Relaxed structures: Be2Zn3Se5

In Be2Zn3Se5, every Zn atom was replaced by Mg or Cd. Each began in the structure of Be2Zn3Se5, and the atoms and the lattice relaxed within its symmetry.

Be2Zn3Se5 (R3m), relaxed in rev-vdW-DF2 (VASP):
{"group": "R3m", "cell": {"a": 3.878, "c": 47.796}, "sites": [["Be", "3a", 0, 0, 0.2027], ["Be", "3a", 0, 0, 0.5969], ["Se", "3a", 0, 0, 0.1562], ["Se", "3a", 0, 0, 0.3485], ["Se", "3a", 0, 0, 0.5501], ["Se", "3a", 0, 0, 0.7524], ["Se", "3a", 0, 0, 0.9443], ["Zn", "3a", 0, 0, 0.3997], ["Zn", "3a", 0, 0, 0.8035], ["Zn", "3a", 0, 0, 0.9957]]}

Be2Mg3Se5 (R3m), relaxed in PBEsol (our DFT code):
{"group": "R3m", "cell": {"a": 3.936, "c": 49.649}, "sites": [["Be", "3a", 0, 0, 0.2039], ["Be", "3a", 0, 0, 0.5949], ["Mg", "3a", 0, 0, 0.3992], ["Mg", "3a", 0, 0, 0.8052], ["Mg", "3a", 0, 0, 0.9933], ["Se", "3a", 0, 0, 0.1595], ["Se", "3a", 0, 0, 0.348], ["Se", "3a", 0, 0, 0.5504], ["Se", "3a", 0, 0, 0.7539], ["Se", "3a", 0, 0, 0.9416]]}

Be2Mg3Se5 (R3m), relaxed in r2SCAN (our DFT code):
{"group": "R3m", "cell": {"a": 3.963, "c": 49.631}, "sites": [["Be", "3a", 0, 0, 0.2035], ["Be", "3a", 0, 0, 0.595], ["Mg", "3a", 0, 0, 0.3994], ["Mg", "3a", 0, 0, 0.805], ["Mg", "3a", 0, 0, 0.9939], ["Se", "3a", 0, 0, 0.1589], ["Se", "3a", 0, 0, 0.3481], ["Se", "3a", 0, 0, 0.5504], ["Se", "3a", 0, 0, 0.7537], ["Se", "3a", 0, 0, 0.9421]]}

Be2Mg3Se5 (R3m), relaxed in rev-vdW-DF2 (VASP):
{"group": "R3m", "cell": {"a": 3.964, "c": 49.777}, "sites": [["Be", "3a", 0, 0, 0.2037], ["Be", "3a", 0, 0, 0.5951], ["Mg", "3a", 0, 0, 0.3993], ["Mg", "3a", 0, 0, 0.805], ["Mg", "3a", 0, 0, 0.9936], ["Se", "3a", 0, 0, 0.1591], ["Se", "3a", 0, 0, 0.348], ["Se", "3a", 0, 0, 0.5504], ["Se", "3a", 0, 0, 0.7538], ["Se", "3a", 0, 0, 0.9419]]}

Be2Cd3Se5 (R3m), relaxed in PBEsol (our DFT code):
{"group": "R3m", "cell": {"a": 4.002, "c": 50.612}, "sites": [["Be", "3a", 0, 0, 0.2048], ["Be", "3a", 0, 0, 0.5943], ["Cd", "3a", 0, 0, 0.3987], ["Cd", "3a", 0, 0, 0.8058], ["Cd", "3a", 0, 0, 0.9915], ["Se", "3a", 0, 0, 0.1616], ["Se", "3a", 0, 0, 0.3477], ["Se", "3a", 0, 0, 0.5507], ["Se", "3a", 0, 0, 0.7548], ["Se", "3a", 0, 0, 0.9401]]}

Be2Cd3Se5 (R3m), relaxed in r2SCAN (our DFT code):
{"group": "R3m", "cell": {"a": 4.034, "c": 51.044}, "sites": [["Be", "3a", 0, 0, 0.2045], ["Be", "3a", 0, 0, 0.5941], ["Cd", "3a", 0, 0, 0.3988], ["Cd", "3a", 0, 0, 0.8058], ["Cd", "3a", 0, 0, 0.9916], ["Se", "3a", 0, 0, 0.1616], ["Se", "3a", 0, 0, 0.3478], ["Se", "3a", 0, 0, 0.5508], ["Se", "3a", 0, 0, 0.7548], ["Se", "3a", 0, 0, 0.9402]]}

Be2Cd3Se5 (R3m), relaxed in rev-vdW-DF2 (VASP):
{"group": "R3m", "cell": {"a": 4.035, "c": 51.252}, "sites": [["Be", "3a", 0, 0, 0.2049], ["Be", "3a", 0, 0, 0.5941], ["Cd", "3a", 0, 0, 0.3986], ["Cd", "3a", 0, 0, 0.8059], ["Cd", "3a", 0, 0, 0.9912], ["Se", "3a", 0, 0, 0.162], ["Se", "3a", 0, 0, 0.3477], ["Se", "3a", 0, 0, 0.5508], ["Se", "3a", 0, 0, 0.755], ["Se", "3a", 0, 0, 0.9399]]}

Be2Cd3Se5 (R3m), held on the lattice of Be2Zn3Se5, relaxed in HSE06 (our DFT code):
{"group": "R3m", "cell": {"a": 3.875, "c": 47.762}, "sites": [["Be", "3a", 0, 0, 0.2063], ["Be", "3a", 0, 0, 0.5948], ["Cd", "3a", 0, 0, 0.3986], ["Cd", "3a", 0, 0, 0.8064], ["Cd", "3a", 0, 0, 0.9906], ["Se", "3a", 0, 0, 0.1624], ["Se", "3a", 0, 0, 0.347], ["Se", "3a", 0, 0, 0.5504], ["Se", "3a", 0, 0, 0.7549], ["Se", "3a", 0, 0, 0.9386]]}

Be2Cd3Se5 (R3m), held on the lattice of Be2Zn3Se5, relaxed in PBEsol (our DFT code):
{"group": "R3m", "cell": {"a": 3.843, "c": 47.3}, "sites": [["Be", "3a", 0, 0, 0.2067], ["Be", "3a", 0, 0, 0.5952], ["Cd", "3a", 0, 0, 0.3984], ["Cd", "3a", 0, 0, 0.8064], ["Cd", "3a", 0, 0, 0.9903], ["Se", "3a", 0, 0, 0.1626], ["Se", "3a", 0, 0, 0.3469], ["Se", "3a", 0, 0, 0.5504], ["Se", "3a", 0, 0, 0.7549], ["Se", "3a", 0, 0, 0.9383]]}

Be2Cd3Se5 (R3m), held on the lattice of Be2Zn3Se5, relaxed in r2SCAN (our DFT code):
{"group": "R3m", "cell": {"a": 3.867, "c": 47.582}, "sites": [["Be", "3a", 0, 0, 0.2063], ["Be", "3a", 0, 0, 0.595], ["Cd", "3a", 0, 0, 0.3985], ["Cd", "3a", 0, 0, 0.8063], ["Cd", "3a", 0, 0, 0.9906], ["Se", "3a", 0, 0, 0.1624], ["Se", "3a", 0, 0, 0.3471], ["Se", "3a", 0, 0, 0.5504], ["Se", "3a", 0, 0, 0.7549], ["Se", "3a", 0, 0, 0.9386]]}

Be2Cd3Se5 (R3m), held on the lattice of Be2Zn3Se5, relaxed in rev-vdW-DF2 (VASP):
{"group": "R3m", "cell": {"a": 3.878, "c": 47.796}, "sites": [["Be", "3a", 0, 0, 0.405], ["Be", "3a", 0, 0, 0.7934], ["Cd", "3a", 0, 0, 0.0098], ["Cd", "3a", 0, 0, 0.1935], ["Cd", "3a", 0, 0, 0.6016], ["Se", "3a", 0, 0, 0.0618], ["Se", "3a", 0, 0, 0.245], ["Se", "3a", 0, 0, 0.4496], ["Se", "3a", 0, 0, 0.6531], ["Se", "3a", 0, 0, 0.8373]]}
